Relaxed structures: B2NP

The amount of Zn in B2NP was varied, by putting it in place of one B atom (site 4 of 6) in cells of 36, 24 and 12 atoms. In each cell the atoms and the lattice relaxed.

Zn substituting for B (site 4 of 6) in B2NP (Cm), 5.56% Zn, spin-polarized, relaxed in PBEsol (VASP):
36
Lattice="-4.2499 -5.6926 0.3114 4.2499 -5.6926 0.3114 0 1.6542 6.8233" pbc="T T T"
B -0.026 -3.084 0.401
N -1.417 -2.235 0.458
B -1.417 -8.687 0.614
B 1.443 -8.776 0.713
B -2.838 -6.61 1.4
B 0.005 -6.61 1.4
B 2.833 -6.704 1.535
N 0.01 -0.532 1.774
N -1.417 -6.218 2.075
N 1.406 -6.224 2.086
P -2.866 -3.606 2.278
P 0.033 -3.606 2.278
P 2.833 -3.551 2.258
B -1.417 -4.733 2.83
B 1.426 -4.747 2.8
B 0.031 -1.766 2.964
B -0.009 -10.44 3.111
B 1.386 -7.459 3.275
B -1.417 -7.409 3.331
P -1.417 -1.687 4.103
P 1.397 -1.532 4.19
P 0.019 -7.225 4.502
P -4.126 -4.531 4.748
P 1.293 -4.531 4.748
P -1.417 -4.7 4.901
B -1.417 -2.917 5.64
B 1.399 -2.831 5.623
B -2.887 -5.69 5.65
B 0.053 -5.69 5.65
Zn 2.833 -5.649 5.79
B 0.017 -8.524 5.934
N -2.818 -2.6 6.326
N -0.015 -2.6 6.326
N 2.833 -2.545 6.284
N 1.404 -0.392 6.931
N 0.013 -6.084 7.243

Zn substituting for B (site 4 of 6) in B2NP (Cm), 8.33% Zn, relaxed in PBEsol (VASP):
24
Lattice="-1.4062 -5.7252 0.3766 5.629 -0.0011 -0.0026 -2.8179 1.5868 6.9361" pbc="T T T"
N 4.221 -2.084 0.144
B 0.006 -3.103 0.395
B 2.814 -3.087 0.431
N 1.414 -2.247 0.464
B 4.222 -0.983 1.169
B 1.408 -1.049 1.278
N -0.012 -0.579 1.837
N 2.828 -0.58 1.834
P -0.03 -3.651 2.292
P 2.835 -3.658 2.371
B -1.394 -4.822 2.916
B 1.389 -4.801 2.853
B -0.006 -1.81 3.045
B 2.813 -1.813 3.075
P -1.401 -1.634 4.228
P 1.399 -1.609 4.265
P 1.184 -4.597 4.839
P -1.185 -4.607 4.869
B 1.404 -0.119 5.48
Zn -1.423 0.118 5.628
B -1.385 -2.881 5.714
B 1.387 -2.897 5.737
N -2.813 -2.652 6.392
N 0.002 -2.633 6.435

Zn substituting for B (site 4 of 6) in B2NP (Cm), 16.7% Zn, relaxed in PBEsol (VASP):
12
Lattice="-2.5495 0 0 -1.2747 -7.5841 2.0388 0 -0.0595 7.975" pbc="T T T"
B -2.537 -3.649 1.025
N -1.262 -3.054 1.391
B -1.262 -1.77 2.083
N -2.537 -1.126 2.378
P -2.537 -6.157 3.988
B -2.537 -4.47 4.824
P -1.262 -3.122 4.93
B -1.262 -7.35 4.999
Zn -1.262 -1.285 6.531
P -1.262 -7.263 6.976
B -1.262 -5.526 7.84
N -2.537 -4.947 8.218
